Relaxed structures: Zr4WZn3

In Zr4WZn3, one Zn atom in 12 (next to 1 W, 5 Zn and 8 Zr) was replaced by Al, Ni or Ag. All runs used one cell of 32 atoms, in which the atoms and the lattice relaxed.

Zr4WZn3 (P4/mmm), relaxed in r2SCAN+rVV10:
{"group": "P4/mmm", "cell": {"a": 3.356, "c": 13.086}, "sites": [["W", "1c", 0.5, 0.5, 0], ["Zn", "1d", 0.5, 0.5, 0.5], ["Zn", "2h", 0.5, 0.5, 0.2501], ["Zr", "2g", 0, 0, 0.1214], ["Zr", "2g", 0, 0, 0.3746]]}

Zr4WZn3 (P4/mmm), relaxed in HSE06:
{"group": "P4/mmm", "cell": {"a": 3.363, "c": 13.254}, "sites": [["W", "1c", 0.5, 0.5, 0], ["Zn", "1d", 0.5, 0.5, 0.5], ["Zn", "2h", 0.5, 0.5, 0.2502], ["Zr", "2g", 0, 0, 0.1194], ["Zr", "2g", 0, 0, 0.3743]]}

Al substituting for Zn (next to 1 W, 5 Zn and 8 Zr) in Zr4WZn3 (P4/mmm), 1 in 12, relaxed in r2SCAN:
{"group": "I4mm", "cell": {"a": 6.747, "c": 26.264}, "sites": [["Al", "2a", 0, 0, 0.3732], ["W", "2a", 0, 0, 0.2524], ["W", "2a", 0, 0, 0.7489], ["W", "4b", 0, 0.5, 0.2495], ["Zn", "2a", 0, 0, 0.0007], ["Zn", "2a", 0, 0, 0.1248], ["Zn", "2a", 0, 0, 0.5004], ["Zn", "2a", 0, 0, 0.6251], ["Zn", "2a", 0, 0, 0.8758], ["Zn", "4b", 0, 0.5, 0.0003], ["Zn", "4b", 0, 0.5, 0.125], ["Zn", "4b", 0, 0.5, 0.3748], ["Zr", "8c", 0.2471, 0.2471, 0.8101], ["Zr", "8c", 0.249, 0.249, 0.9377], ["Zr", "8c", 0.2492, 0.2492, 0.1893], ["Zr", "8c", 0.25, 0.25, 0.5628]]}

Al substituting for Zn (next to 1 W, 5 Zn and 8 Zr) in Zr4WZn3 (P4/mmm), 1 in 12, relaxed in PBEsol:
{"group": "I4mm", "cell": {"a": 6.705, "c": 25.807}, "sites": [["Al", "2a", 0, 0, 0.3735], ["W", "2a", 0, 0, 0.2521], ["W", "2a", 0, 0, 0.749], ["W", "4b", 0, 0.5, 0.2495], ["Zn", "2a", 0, 0, 0.0009], ["Zn", "2a", 0, 0, 0.1248], ["Zn", "2a", 0, 0, 0.5002], ["Zn", "2a", 0, 0, 0.625], ["Zn", "2a", 0, 0, 0.8757], ["Zn", "4b", 0, 0.5, 0.0003], ["Zn", "4b", 0, 0.5, 0.125], ["Zn", "4b", 0, 0.5, 0.3749], ["Zr", "8c", 0.2474, 0.2474, 0.8103], ["Zr", "8c", 0.2487, 0.2487, 0.9379], ["Zr", "8c", 0.2493, 0.2493, 0.1889], ["Zr", "8c", 0.2499, 0.2499, 0.5627]]}

Al substituting for Zn (next to 1 W, 5 Zn and 8 Zr) in Zr4WZn3 (P4/mmm), 1 in 12, relaxed in r2SCAN+rVV10:
{"group": "I4mm", "cell": {"a": 6.726, "c": 26.152}, "sites": [["Al", "2a", 0, 0, 0.3732], ["W", "2a", 0, 0, 0.2523], ["W", "2a", 0, 0, 0.7489], ["W", "4b", 0, 0.5, 0.2495], ["Zn", "2a", 0, 0, 0.0007], ["Zn", "2a", 0, 0, 0.1248], ["Zn", "2a", 0, 0, 0.5003], ["Zn", "2a", 0, 0, 0.6251], ["Zn", "2a", 0, 0, 0.8758], ["Zn", "4b", 0, 0.5, 0.0003], ["Zn", "4b", 0, 0.5, 0.1251], ["Zn", "4b", 0, 0.5, 0.3748], ["Zr", "8c", 0.2471, 0.2471, 0.8103], ["Zr", "8c", 0.2489, 0.2489, 0.9378], ["Zr", "8c", 0.2492, 0.2492, 0.1891], ["Zr", "8c", 0.25, 0.25, 0.5628]]}

Al substituting for Zn (next to 1 W, 5 Zn and 8 Zr) in Zr4WZn3 (P4/mmm), 1 in 12, relaxed in HSE06:
{"group": "I4mm", "cell": {"a": 6.737, "c": 26.488}, "sites": [["Al", "2a", 0, 0, 0.3728], ["W", "2a", 0, 0, 0.2524], ["W", "2a", 0, 0, 0.7491], ["W", "4b", 0, 0.5, 0.2497], ["Zn", "2a", 0, 0, 0.0002], ["Zn", "2a", 0, 0, 0.1251], ["Zn", "2a", 0, 0, 0.5008], ["Zn", "2a", 0, 0, 0.6248], ["Zn", "2a", 0, 0, 0.876], ["Zn", "4b", 0, 0.5, 0.0002], ["Zn", "4b", 0, 0.5, 0.1251], ["Zn", "4b", 0, 0.5, 0.3747], ["Zr", "8c", 0.2472, 0.2472, 0.8093], ["Zr", "8c", 0.2493, 0.2493, 0.1903], ["Zr", "8c", 0.2495, 0.2495, 0.0629], ["Zr", "8c", 0.2498, 0.2498, 0.9374]]}

Ni substituting for Zn (next to 1 W, 5 Zn and 8 Zr) in Zr4WZn3 (P4/mmm), 1 in 12, relaxed in r2SCAN:
{"group": "I4mm", "cell": {"a": 6.713, "c": 26.242}, "sites": [["Ni", "2a", 0, 0, 0.3812], ["W", "2a", 0, 0, 0.2491], ["W", "2a", 0, 0, 0.7515], ["W", "4b", 0, 0.5, 0.2505], ["Zn", "2a", 0, 0, 0.1246], ["Zn", "2a", 0, 0, 0.499], ["Zn", "2a", 0, 0, 0.6253], ["Zn", "2a", 0, 0, 0.8739], ["Zn", "2a", 0, 0, 0.9985], ["Zn", "4b", 0, 0.5, 0.1248], ["Zn", "4b", 0, 0.5, 0.3745], ["Zn", "4b", 0, 0.5, 0.4996], ["Zr", "8c", 0.2475, 0.2475, 0.3112], ["Zr", "8c", 0.2481, 0.2481, 0.4365], ["Zr", "8c", 0.2495, 0.2495, 0.5623], ["Zr", "8c", 0.2499, 0.2499, 0.6895]]}

Ni substituting for Zn (next to 1 W, 5 Zn and 8 Zr) in Zr4WZn3 (P4/mmm), 1 in 12, relaxed in PBEsol:
{"group": "I4mm", "cell": {"a": 6.666, "c": 25.832}, "sites": [["Ni", "2a", 0, 0, 0.3802], ["W", "2a", 0, 0, 0.2491], ["W", "2a", 0, 0, 0.7516], ["W", "4b", 0, 0.5, 0.2505], ["Zn", "2a", 0, 0, 0.1248], ["Zn", "2a", 0, 0, 0.4992], ["Zn", "2a", 0, 0, 0.6252], ["Zn", "2a", 0, 0, 0.8739], ["Zn", "2a", 0, 0, 0.9984], ["Zn", "4b", 0, 0.5, 0.1249], ["Zn", "4b", 0, 0.5, 0.3745], ["Zn", "4b", 0, 0.5, 0.4996], ["Zr", "8c", 0.2473, 0.2473, 0.3115], ["Zr", "8c", 0.248, 0.248, 0.4366], ["Zr", "8c", 0.2497, 0.2497, 0.6893], ["Zr", "8c", 0.2498, 0.2498, 0.5623]]}

Ni substituting for Zn (next to 1 W, 5 Zn and 8 Zr) in Zr4WZn3 (P4/mmm), 1 in 12, relaxed in r2SCAN+rVV10:
{"group": "I4mm", "cell": {"a": 6.693, "c": 26.126}, "sites": [["Ni", "2a", 0, 0, 0.3805], ["W", "2a", 0, 0, 0.2492], ["W", "2a", 0, 0, 0.7515], ["W", "4b", 0, 0.5, 0.2505], ["Zn", "2a", 0, 0, 0.1247], ["Zn", "2a", 0, 0, 0.4991], ["Zn", "2a", 0, 0, 0.6253], ["Zn", "2a", 0, 0, 0.8739], ["Zn", "2a", 0, 0, 0.9985], ["Zn", "4b", 0, 0.5, 0.1248], ["Zn", "4b", 0, 0.5, 0.3745], ["Zn", "4b", 0, 0.5, 0.4996], ["Zr", "8c", 0.2475, 0.2475, 0.3114], ["Zr", "8c", 0.2481, 0.2481, 0.4365], ["Zr", "8c", 0.2496, 0.2496, 0.5623], ["Zr", "8c", 0.2499, 0.2499, 0.6893]]}

Ni substituting for Zn (next to 1 W, 5 Zn and 8 Zr) in Zr4WZn3 (P4/mmm), 1 in 12, relaxed in HSE06:
{"group": "I4mm", "cell": {"a": 6.71, "c": 26.462}, "sites": [["Ni", "2a", 0, 0, 0.3854], ["W", "2a", 0, 0, 0.2489], ["W", "2a", 0, 0, 0.7514], ["W", "4b", 0, 0.5, 0.2505], ["Zn", "2a", 0, 0, 0.1238], ["Zn", "2a", 0, 0, 0.4986], ["Zn", "2a", 0, 0, 0.6256], ["Zn", "2a", 0, 0, 0.8739], ["Zn", "2a", 0, 0, 0.9985], ["Zn", "4b", 0, 0.5, 0.1248], ["Zn", "4b", 0, 0.5, 0.3742], ["Zn", "4b", 0, 0.5, 0.4996], ["Zr", "8c", 0.2476, 0.2476, 0.4363], ["Zr", "8c", 0.2479, 0.2479, 0.3101], ["Zr", "8c", 0.2488, 0.2488, 0.5623], ["Zr", "8c", 0.25, 0.25, 0.1902]]}

Ag substituting for Zn (next to 1 W, 5 Zn and 8 Zr) in Zr4WZn3 (P4/mmm), 1 in 12, relaxed in r2SCAN:
{"group": "I4mm", "cell": {"a": 6.744, "c": 26.348}, "sites": [["Ag", "2a", 0, 0, 0.3766], ["W", "2a", 0, 0, 0.249], ["W", "2a", 0, 0, 0.7494], ["W", "4b", 0, 0.5, 0.2496], ["Zn", "2a", 0, 0, 0.0027], ["Zn", "2a", 0, 0, 0.1235], ["Zn", "2a", 0, 0, 0.4983], ["Zn", "2a", 0, 0, 0.6262], ["Zn", "2a", 0, 0, 0.8736], ["Zn", "4b", 0, 0.5, 0.0007], ["Zn", "4b", 0, 0.5, 0.1248], ["Zn", "4b", 0, 0.5, 0.3751], ["Zr", "8c", 0.2452, 0.2452, 0.9384], ["Zr", "8c", 0.2481, 0.2481, 0.5631], ["Zr", "8c", 0.2485, 0.2485, 0.8095], ["Zr", "8c", 0.2492, 0.2492, 0.189]]}

Ag substituting for Zn (next to 1 W, 5 Zn and 8 Zr) in Zr4WZn3 (P4/mmm), 1 in 12, relaxed in PBEsol:
{"group": "I4mm", "cell": {"a": 6.698, "c": 25.915}, "sites": [["Ag", "2a", 0, 0, 0.377], ["W", "2a", 0, 0, 0.249], ["W", "2a", 0, 0, 0.7495], ["W", "4b", 0, 0.5, 0.2496], ["Zn", "2a", 0, 0, 0.0031], ["Zn", "2a", 0, 0, 0.1235], ["Zn", "2a", 0, 0, 0.4979], ["Zn", "2a", 0, 0, 0.6264], ["Zn", "2a", 0, 0, 0.8732], ["Zn", "4b", 0, 0.5, 0.0007], ["Zn", "4b", 0, 0.5, 0.1249], ["Zn", "4b", 0, 0.5, 0.375], ["Zr", "8c", 0.2446, 0.2446, 0.9384], ["Zr", "8c", 0.2478, 0.2478, 0.5631], ["Zr", "8c", 0.2487, 0.2487, 0.8098], ["Zr", "8c", 0.2491, 0.2491, 0.1888]]}

Ag substituting for Zn (next to 1 W, 5 Zn and 8 Zr) in Zr4WZn3 (P4/mmm), 1 in 12, relaxed in r2SCAN+rVV10:
{"group": "I4mm", "cell": {"a": 6.723, "c": 26.23}, "sites": [["Ag", "2a", 0, 0, 0.3766], ["W", "2a", 0, 0, 0.249], ["W", "2a", 0, 0, 0.7494], ["W", "4b", 0, 0.5, 0.2496], ["Zn", "2a", 0, 0, 0.0027], ["Zn", "2a", 0, 0, 0.1236], ["Zn", "2a", 0, 0, 0.4982], ["Zn", "2a", 0, 0, 0.6263], ["Zn", "2a", 0, 0, 0.8735], ["Zn", "4b", 0, 0.5, 0.0007], ["Zn", "4b", 0, 0.5, 0.1249], ["Zn", "4b", 0, 0.5, 0.3751], ["Zr", "8c", 0.2452, 0.2452, 0.9384], ["Zr", "8c", 0.2481, 0.2481, 0.5631], ["Zr", "8c", 0.2485, 0.2485, 0.8097], ["Zr", "8c", 0.2492, 0.2492, 0.1888]]}

Ag substituting for Zn (next to 1 W, 5 Zn and 8 Zr) in Zr4WZn3 (P4/mmm), 1 in 12, relaxed in HSE06:
{"group": "I4mm", "cell": {"a": 6.736, "c": 26.58}, "sites": [["Ag", "2a", 0, 0, 0.3769], ["W", "2a", 0, 0, 0.2489], ["W", "2a", 0, 0, 0.7495], ["W", "4b", 0, 0.5, 0.2496], ["Zn", "2a", 0, 0, 0.0024], ["Zn", "2a", 0, 0, 0.1235], ["Zn", "2a", 0, 0, 0.4984], ["Zn", "2a", 0, 0, 0.6262], ["Zn", "2a", 0, 0, 0.8736], ["Zn", "4b", 0, 0.5, 0.0007], ["Zn", "4b", 0, 0.5, 0.1248], ["Zn", "4b", 0, 0.5, 0.375], ["Zr", "8c", 0.2452, 0.2452, 0.9383], ["Zr", "8c", 0.248, 0.248, 0.5633], ["Zr", "8c", 0.2484, 0.2484, 0.8087], ["Zr", "8c", 0.2492, 0.2492, 0.1898]]}
